Relaxed structures: Li2TaNbO6

In Li2TaNbO6, every Ta atom was replaced by V, Sb or Bi. Each began in the structure of Li2TaNbO6, and the atoms and the lattice relaxed within its symmetry.

Li2VNbO6 (R-3), unstable to distortion according to a learned potential, relaxed in LDA (VASP):
{"group": "R-3", "cell": {"a": 4.968, "c": 13.379}, "sites": [["Li", "6c", 0, 0, 0.2861], ["Nb", "3b", 0, 0, 0.5], ["O", "18f", 0.005, 0.6205, 0.7451], ["V", "3a", 0, 0, 0]]}

Li2SbNbO6 (R-3), relaxed in LDA (VASP):
{"group": "R-3", "cell": {"a": 5.091, "c": 13.673}, "sites": [["Li", "6c", 0, 0, 0.2186], ["Nb", "3b", 0, 0, 0.5], ["O", "18f", 0.0061, 0.3747, 0.7532], ["Sb", "3a", 0, 0, 0]]}

Li2BiNbO6 (R-3), relaxed in LDA (VASP):
{"group": "R-3", "cell": {"a": 5.149, "c": 14.228}, "sites": [["Bi", "3a", 0, 0, 0], ["Li", "6c", 0, 0, 0.213], ["Nb", "3b", 0, 0, 0.5], ["O", "18f", 0.0022, 0.6384, 0.2433]]}

Li2VNbO6 (R-3), held on the lattice of Li2TaNbO6, relaxed in LDA (VASP):
{"group": "R-3", "cell": {"a": 5.108, "c": 13.656}, "sites": [["Li", "6c", 0, 0, 0.2853], ["Nb", "3b", 0, 0, 0.5], ["O", "18f", 0.0038, 0.3995, 0.7448], ["V", "3a", 0, 0, 0]]}
